Relaxed structures: MnPtPdNi

Shear strain was applied to MnPtPdNi between [001] and [100]. The strain is the decrease of the right angle between them, in hundredths of a radian. Indices refer to the conventional cell of the ordered crystal (Pmmm). On the tetragonal axes of the simpler crystal in which Mn and Ni aren't told apart, [001] is of the type <100> and [100] is of the type <001>. Only the atoms relaxed in the strained cells.

MnPtPdNi (Pmmm), +1.8% shear strain between [001] and [100], spin-polarized, relaxed in PBEsol (VASP):
{"group": "P2/m", "cell": {"a": 3.658, "b": 3.79, "c": 3.817, "beta": 91.03}, "sites": [["Mn", "1a", 0, 0, 0], ["Ni", "1f", 0, 0.5, 0.5], ["Pd", "1g", 0.5, 0, 0.5], ["Pt", "1e", 0.5, 0.5, 0]]}

MnPtPdNi (Pmmm), +3.6% shear strain between [001] and [100], spin-polarized, relaxed in PBEsol (VASP):
{"group": "P2/m", "cell": {"a": 3.658, "b": 3.79, "c": 3.818, "beta": 92.06}, "sites": [["Mn", "1a", 0, 0, 0], ["Ni", "1f", 0, 0.5, 0.5], ["Pd", "1g", 0.5, 0, 0.5], ["Pt", "1e", 0.5, 0.5, 0]]}

MnPtPdNi (Pmmm), +5.4% shear strain between [001] and [100], spin-polarized, relaxed in PBEsol (VASP):
{"group": "P2/m", "cell": {"a": 3.659, "b": 3.79, "c": 3.819, "beta": 93.09}, "sites": [["Mn", "1a", 0, 0, 0], ["Ni", "1f", 0, 0.5, 0.5], ["Pd", "1g", 0.5, 0, 0.5], ["Pt", "1e", 0.5, 0.5, 0]]}
